Relaxed structures: MgRuCuZn

Biaxial strain was applied to MgRuCuZn in the (001) plane. Positive strain is tensile. Indices refer to the conventional cell of the ordered crystal (Pmmm). On the tetragonal axes of the simpler crystal in which Mg and Zn aren't told apart, (001) is of the type {100}. The atoms and the rest of the lattice relaxed, so that the only stress is the imposed one.

MgRuCuZn (Pmmm), relaxed in LDA (VASP):
{"group": "Pmmm", "cell": {"a": 3.367, "b": 3.911, "c": 4.001}, "sites": [["Cu", "1f", 0.5, 0.5, 0], ["Mg", "1a", 0, 0, 0], ["Ru", "1d", 0.5, 0, 0.5], ["Zn", "1g", 0, 0.5, 0.5]]}

MgRuCuZn (Pmmm), relaxed in vdW-DF2 (VASP):
{"group": "Pmmm", "cell": {"a": 3.508, "b": 4.126, "c": 4.201}, "sites": [["Cu", "1f", 0.5, 0.5, 0], ["Mg", "1a", 0, 0, 0], ["Ru", "1d", 0.5, 0, 0.5], ["Zn", "1g", 0, 0.5, 0.5]]}

MgRuCuZn (Pmmm), relaxed in WC (SIESTA):
{"group": "Pmmm", "cell": {"a": 3.367, "b": 3.985, "c": 4.065}, "sites": [["Cu", "1f", 0.5, 0.5, 0], ["Mg", "1a", 0, 0, 0], ["Ru", "1d", 0.5, 0, 0.5], ["Zn", "1g", 0, 0.5, 0.5]]}

MgRuCuZn (Pmmm), +1.2% biaxial strain in the (001) plane, relaxed in r2SCAN (VASP):
{"group": "Pmmm", "cell": {"a": 3.429, "b": 4.019, "c": 4.034}, "sites": [["Cu", "1d", 0.5, 0, 0.5], ["Mg", "1a", 0, 0, 0], ["Ru", "1f", 0.5, 0.5, 0], ["Zn", "1g", 0, 0.5, 0.5]]}

MgRuCuZn (Pmmm), +1.2% biaxial strain in the (001) plane, relaxed in PBEsol (GPAW):
{"group": "Pmmm", "cell": {"a": 3.439, "b": 3.997, "c": 4.004}, "sites": [["Cu", "1f", 0.5, 0.5, 0], ["Mg", "1a", 0, 0, 0], ["Ru", "1d", 0.5, 0, 0.5], ["Zn", "1g", 0, 0.5, 0.5]]}

MgRuCuZn (Pmmm), +1.2% biaxial strain in the (001) plane, relaxed in LDA (VASP):
{"group": "Pmmm", "cell": {"a": 3.408, "b": 3.958, "c": 3.958}, "sites": [["Cu", "1f", 0.5, 0.5, 0], ["Mg", "1a", 0, 0, 0], ["Ru", "1d", 0.5, 0, 0.5], ["Zn", "1g", 0, 0.5, 0.5]]}

MgRuCuZn (Pmmm), +1.2% biaxial strain in the (001) plane, relaxed in vdW-DF2 (VASP):
{"group": "Pmmm", "cell": {"a": 3.55, "b": 4.158, "c": 4.176}, "sites": [["Cu", "1d", 0.5, 0, 0.5], ["Mg", "1a", 0, 0, 0], ["Ru", "1f", 0.5, 0.5, 0], ["Zn", "1g", 0, 0.5, 0.5]]}

MgRuCuZn (Pmmm), +1.2% biaxial strain in the (001) plane, relaxed in WC (SIESTA):
{"group": "Pmmm", "cell": {"a": 3.408, "b": 4.024, "c": 4.033}, "sites": [["Cu", "1d", 0.5, 0, 0.5], ["Mg", "1a", 0, 0, 0], ["Ru", "1f", 0.5, 0.5, 0], ["Zn", "1g", 0, 0.5, 0.5]]}

MgRuCuZn (Pmmm), +2.4% biaxial strain in the (001) plane, relaxed in r2SCAN (VASP):
{"group": "Pmmm", "cell": {"a": 3.47, "b": 3.975, "c": 4.082}, "sites": [["Cu", "1d", 0.5, 0, 0.5], ["Mg", "1a", 0, 0, 0], ["Ru", "1f", 0.5, 0.5, 0], ["Zn", "1g", 0, 0.5, 0.5]]}

MgRuCuZn (Pmmm), +2.4% biaxial strain in the (001) plane, relaxed in PBEsol (GPAW):
{"group": "Pmmm", "cell": {"a": 3.48, "b": 3.96, "c": 4.045}, "sites": [["Cu", "1d", 0.5, 0, 0.5], ["Mg", "1a", 0, 0, 0], ["Ru", "1f", 0.5, 0.5, 0], ["Zn", "1g", 0, 0.5, 0.5]]}

MgRuCuZn (Pmmm), +2.4% biaxial strain in the (001) plane, relaxed in LDA (VASP):
{"group": "Pmmm", "cell": {"a": 3.448, "b": 3.913, "c": 4.005}, "sites": [["Cu", "1d", 0.5, 0, 0.5], ["Mg", "1a", 0, 0, 0], ["Ru", "1f", 0.5, 0.5, 0], ["Zn", "1g", 0, 0.5, 0.5]]}

MgRuCuZn (Pmmm), +2.4% biaxial strain in the (001) plane, relaxed in vdW-DF2 (VASP):
{"group": "Pmmm", "cell": {"a": 3.592, "b": 4.115, "c": 4.225}, "sites": [["Cu", "1d", 0.5, 0, 0.5], ["Mg", "1a", 0, 0, 0], ["Ru", "1f", 0.5, 0.5, 0], ["Zn", "1g", 0, 0.5, 0.5]]}

MgRuCuZn (Pmmm), +2.4% biaxial strain in the (001) plane, relaxed in WC (SIESTA):
{"group": "Pmmm", "cell": {"a": 3.448, "b": 3.982, "c": 4.081}, "sites": [["Cu", "1d", 0.5, 0, 0.5], ["Mg", "1a", 0, 0, 0], ["Ru", "1f", 0.5, 0.5, 0], ["Zn", "1g", 0, 0.5, 0.5]]}

MgRuCuZn (Pmmm), +3.6% biaxial strain in the (001) plane, relaxed in r2SCAN (VASP):
{"group": "Pmmm", "cell": {"a": 3.51, "b": 3.93, "c": 4.13}, "sites": [["Cu", "1d", 0.5, 0, 0.5], ["Mg", "1a", 0, 0, 0], ["Ru", "1f", 0.5, 0.5, 0], ["Zn", "1g", 0, 0.5, 0.5]]}

MgRuCuZn (Pmmm), +3.6% biaxial strain in the (001) plane, relaxed in PBEsol (GPAW):
{"group": "Pmmm", "cell": {"a": 3.52, "b": 3.914, "c": 4.092}, "sites": [["Cu", "1d", 0.5, 0, 0.5], ["Mg", "1a", 0, 0, 0], ["Ru", "1f", 0.5, 0.5, 0], ["Zn", "1g", 0, 0.5, 0.5]]}

MgRuCuZn (Pmmm), +3.6% biaxial strain in the (001) plane, relaxed in LDA (VASP):
{"group": "Pmmm", "cell": {"a": 3.488, "b": 3.867, "c": 4.051}, "sites": [["Cu", "1d", 0.5, 0, 0.5], ["Mg", "1a", 0, 0, 0], ["Ru", "1f", 0.5, 0.5, 0], ["Zn", "1g", 0, 0.5, 0.5]]}

MgRuCuZn (Pmmm), +3.6% biaxial strain in the (001) plane, relaxed in vdW-DF2 (VASP):
{"group": "Pmmm", "cell": {"a": 3.634, "b": 4.07, "c": 4.275}, "sites": [["Cu", "1d", 0.5, 0, 0.5], ["Mg", "1a", 0, 0, 0], ["Ru", "1f", 0.5, 0.5, 0], ["Zn", "1g", 0, 0.5, 0.5]]}

MgRuCuZn (Pmmm), +3.6% biaxial strain in the (001) plane, relaxed in WC (SIESTA):
{"group": "Pmmm", "cell": {"a": 3.488, "b": 3.938, "c": 4.129}, "sites": [["Cu", "1d", 0.5, 0, 0.5], ["Mg", "1a", 0, 0, 0], ["Ru", "1f", 0.5, 0.5, 0], ["Zn", "1g", 0, 0.5, 0.5]]}

MgRuCuZn (Pmmm), +3.6% biaxial strain in the (001) plane, other dimensions held, relaxed in r2SCAN (VASP):
{"group": "Pmmm", "cell": {"a": 3.51, "b": 4.06, "c": 4.13}, "sites": [["Cu", "1d", 0.5, 0, 0.5], ["Mg", "1a", 0, 0, 0], ["Ru", "1f", 0.5, 0.5, 0], ["Zn", "1g", 0, 0.5, 0.5]]}

MgRuCuZn (Pmmm), +3.6% biaxial strain in the (001) plane, other dimensions held, relaxed in PBEsol (GPAW):
{"group": "Pmmm", "cell": {"a": 3.52, "b": 4.046, "c": 4.092}, "sites": [["Cu", "1d", 0.5, 0, 0.5], ["Mg", "1a", 0, 0, 0], ["Ru", "1f", 0.5, 0.5, 0], ["Zn", "1g", 0, 0.5, 0.5]]}

MgRuCuZn (Pmmm), +3.6% biaxial strain in the (001) plane, other dimensions held, relaxed in LDA (VASP):
{"group": "Pmmm", "cell": {"a": 3.488, "b": 4.001, "c": 4.051}, "sites": [["Cu", "1d", 0.5, 0, 0.5], ["Mg", "1a", 0, 0, 0], ["Ru", "1f", 0.5, 0.5, 0], ["Zn", "1g", 0, 0.5, 0.5]]}

MgRuCuZn (Pmmm), +3.6% biaxial strain in the (001) plane, other dimensions held, relaxed in vdW-DF2 (VASP):
{"group": "Pmmm", "cell": {"a": 3.634, "b": 4.201, "c": 4.275}, "sites": [["Cu", "1d", 0.5, 0, 0.5], ["Mg", "1a", 0, 0, 0], ["Ru", "1f", 0.5, 0.5, 0], ["Zn", "1g", 0, 0.5, 0.5]]}

MgRuCuZn (Pmmm), +3.6% biaxial strain in the (001) plane, other dimensions held, relaxed in WC (SIESTA):
{"group": "Pmmm", "cell": {"a": 3.488, "b": 4.065, "c": 4.129}, "sites": [["Cu", "1d", 0.5, 0, 0.5], ["Mg", "1a", 0, 0, 0], ["Ru", "1f", 0.5, 0.5, 0], ["Zn", "1g", 0, 0.5, 0.5]]}
